Relaxed structures: CoPt6In

Biaxial strain was applied to CoPt6In in the (001) plane. Positive strain is tensile. The atoms and the rest of the lattice relaxed, so that the only stress is the imposed one.

CoPt6In (P4/mmm), spin-polarized, not the ground state, relaxed in LDA (GPAW):
{"group": "P4/mmm", "cell": {"a": 3.877, "c": 7.803}, "sites": [["Co", "1a", 0, 0, 0], ["In", "1b", 0, 0, 0.5], ["Pt", "1c", 0.5, 0.5, 0], ["Pt", "1d", 0.5, 0.5, 0.5], ["Pt", "4i", 0, 0.5, 0.2366]]}

CoPt6In (P4/mmm), spin-polarized, not the ground state, relaxed in OFR2 (VASP):
{"group": "P4/mmm", "cell": {"a": 3.918, "c": 7.878}, "sites": [["Co", "1a", 0, 0, 0], ["In", "1b", 0, 0, 0.5], ["Pt", "1c", 0.5, 0.5, 0], ["Pt", "1d", 0.5, 0.5, 0.5], ["Pt", "4i", 0, 0.5, 0.2376]]}

CoPt6In (P4/mmm), spin-polarized, not the ground state, relaxed in r2SCAN (VASP):
{"group": "P4/mmm", "cell": {"a": 3.941, "c": 7.929}, "sites": [["Co", "1a", 0, 0, 0], ["In", "1b", 0, 0, 0.5], ["Pt", "1c", 0.5, 0.5, 0], ["Pt", "1d", 0.5, 0.5, 0.5], ["Pt", "4i", 0, 0.5, 0.2377]]}

CoPt6In (P4/mmm), -1% biaxial strain in the (001) plane, spin-polarized, not the ground state, relaxed in PBEsol (VASP):
{"group": "P4/mmm", "cell": {"a": 3.869, "c": 7.971}, "sites": [["Co", "1a", 0, 0, 0], ["In", "1b", 0, 0, 0.5], ["Pt", "1c", 0.5, 0.5, 0], ["Pt", "1d", 0.5, 0.5, 0.5], ["Pt", "4i", 0, 0.5, 0.2363]]}

CoPt6In (P4/mmm), -1% biaxial strain in the (001) plane, spin-polarized, not the ground state, relaxed in r2SCAN (VASP):
{"group": "P4/mmm", "cell": {"a": 3.902, "c": 8.029}, "sites": [["Co", "1a", 0, 0, 0], ["In", "1b", 0, 0, 0.5], ["Pt", "1c", 0.5, 0.5, 0], ["Pt", "1d", 0.5, 0.5, 0.5], ["Pt", "4i", 0, 0.5, 0.2375]]}

CoPt6In (P4/mmm), -0.5% biaxial strain in the (001) plane, spin-polarized, not the ground state, relaxed in PBEsol (VASP):
{"group": "P4/mmm", "cell": {"a": 3.889, "c": 7.921}, "sites": [["Co", "1a", 0, 0, 0], ["In", "1b", 0, 0, 0.5], ["Pt", "1c", 0.5, 0.5, 0], ["Pt", "1d", 0.5, 0.5, 0.5], ["Pt", "4i", 0, 0.5, 0.2364]]}

CoPt6In (P4/mmm), -0.5% biaxial strain in the (001) plane, spin-polarized, not the ground state, relaxed in r2SCAN (VASP):
{"group": "P4/mmm", "cell": {"a": 3.921, "c": 7.98}, "sites": [["Co", "1a", 0, 0, 0], ["In", "1b", 0, 0, 0.5], ["Pt", "1c", 0.5, 0.5, 0], ["Pt", "1d", 0.5, 0.5, 0.5], ["Pt", "4i", 0, 0.5, 0.2376]]}

CoPt6In (P4/mmm), +0.5% biaxial strain in the (001) plane, spin-polarized, not the ground state, relaxed in PBEsol (VASP):
{"group": "P4/mmm", "cell": {"a": 3.928, "c": 7.818}, "sites": [["Co", "1a", 0, 0, 0], ["In", "1b", 0, 0, 0.5], ["Pt", "1c", 0.5, 0.5, 0], ["Pt", "1d", 0.5, 0.5, 0.5], ["Pt", "4i", 0, 0.5, 0.2367]]}

CoPt6In (P4/mmm), +0.5% biaxial strain in the (001) plane, spin-polarized, not the ground state, relaxed in r2SCAN (VASP):
{"group": "P4/mmm", "cell": {"a": 3.961, "c": 7.879}, "sites": [["Co", "1a", 0, 0, 0], ["In", "1b", 0, 0, 0.5], ["Pt", "1c", 0.5, 0.5, 0], ["Pt", "1d", 0.5, 0.5, 0.5], ["Pt", "4i", 0, 0.5, 0.2378]]}

CoPt6In (P4/mmm), +1% biaxial strain in the (001) plane, spin-polarized, not the ground state, relaxed in PBEsol (VASP) (doubtful):
{"group": "P4/mmm", "cell": {"a": 3.947, "c": 7.765}, "sites": [["Co", "1a", 0, 0, 0], ["In", "1b", 0, 0, 0.5], ["Pt", "1c", 0.5, 0.5, 0], ["Pt", "1d", 0.5, 0.5, 0.5], ["Pt", "4i", 0, 0.5, 0.2368]]}

CoPt6In (P4/mmm), +1% biaxial strain in the (001) plane, spin-polarized, not the ground state, relaxed in LDA (GPAW):
{"group": "P4/mmm", "cell": {"a": 3.915, "c": 7.696}, "sites": [["Co", "1a", 0, 0, 0], ["In", "1b", 0, 0, 0.5], ["Pt", "1c", 0.5, 0.5, 0], ["Pt", "1d", 0.5, 0.5, 0.5], ["Pt", "4i", 0, 0.5, 0.2368]]}

CoPt6In (P4/mmm), +1% biaxial strain in the (001) plane, spin-polarized, not the ground state, relaxed in OFR2 (VASP):
{"group": "P4/mmm", "cell": {"a": 3.957, "c": 7.775}, "sites": [["Co", "1a", 0, 0, 0], ["In", "1b", 0, 0, 0.5], ["Pt", "1c", 0.5, 0.5, 0], ["Pt", "1d", 0.5, 0.5, 0.5], ["Pt", "4i", 0, 0.5, 0.2378]]}

CoPt6In (P4/mmm), +1% biaxial strain in the (001) plane, spin-polarized, not the ground state, relaxed in r2SCAN (VASP):
{"group": "P4/mmm", "cell": {"a": 3.98, "c": 7.827}, "sites": [["Co", "1a", 0, 0, 0], ["In", "1b", 0, 0, 0.5], ["Pt", "1c", 0.5, 0.5, 0], ["Pt", "1d", 0.5, 0.5, 0.5], ["Pt", "4i", 0, 0.5, 0.2379]]}

CoPt6In (P4/mmm), +1% biaxial strain in the (001) plane, other dimensions held, spin-polarized, not the ground state, relaxed in PBEsol (VASP):
{"group": "P4/mmm", "cell": {"a": 3.947, "c": 7.869}, "sites": [["Co", "1a", 0, 0, 0], ["In", "1b", 0, 0, 0.5], ["Pt", "1c", 0.5, 0.5, 0], ["Pt", "1d", 0.5, 0.5, 0.5], ["Pt", "4i", 0, 0.5, 0.2363]]}

CoPt6In (P4/mmm), +1% biaxial strain in the (001) plane, other dimensions held, spin-polarized, not the ground state, relaxed in r2SCAN (VASP):
{"group": "P4/mmm", "cell": {"a": 3.98, "c": 7.93}, "sites": [["Co", "1a", 0, 0, 0], ["In", "1b", 0, 0, 0.5], ["Pt", "1c", 0.5, 0.5, 0], ["Pt", "1d", 0.5, 0.5, 0.5], ["Pt", "4i", 0, 0.5, 0.2376]]}
